Computed properties of Sn6C5Ge (Pmm2)

Sn6C5Ge was modelled from Si6C5Ge (Pmm2; itself made from SiC by substitution) by replacing Si by Sn.

The geometry is from r2SCAN (VASP, 520 eV cutoff) under symmetry constraints. Values from the machine-learned potential PET-OMAD-S follow a separate relaxation.

Computing times, on virtual CPUs of a shared server
Method | k-points | One run
r2SCAN (VASP) | 8×3×6 | not given
r2SCAN (GPAW) | 8×3×6 | 3.7 min on 8 CPUs
PET-OMAD-S | n/a | under 1 s on 1 CPU
One run is the wall time to compute the 12-atom cell from scratch, at fixed geometry with those k-points, plus any analysis of its bands, orbitals and charges, which differs between methods.

The density of states is a broadened average over interpolated bands, and can be 20% or more from the value at the Fermi level itself. The formation energy's elemental references include diamond-cubic C.

Property | r2SCAN | PET-OMAD-S
Formation energy (eV/atom) | 0.708 | 0.724
Volume per atom (Å³) | 17.81 | 17.55
Bulk modulus (GPa) | n/a | 108
Density of states within 0.4 eV of E_F (states/eV per atom) | 0.06 | n/a

It has no band gap in r2SCAN, and the states at the Fermi level are mainly Sn p and Ge p.

At 0 K, PET-OMAD-S finds no imaginary vibration in a supercell of 48 atoms. In r2SCAN it is unstable against its elements.

The crystal is orthorhombic (Pmm2). Its primitive cell in fractional coordinates:
a, b, c = 3.663, 11.185, 5.216 Å; α, β, γ = 90°, 90°, 90°
C 0 0.3451 0.9975
C 0.5 0.1838 0.5004
C 0.5 0.8162 0.5004
C 0 0.6549 0.9975
C 0.5 0.5 0.494
Sn 0.5 0.3401 0.2383
Sn 0 0.193 0.7364
Sn 0.5 0 0.3262
Sn 0 0.807 0.7364
Sn 0.5 0.6599 0.2383
Sn 0 0.5 0.7393
Ge 0 0 0.9952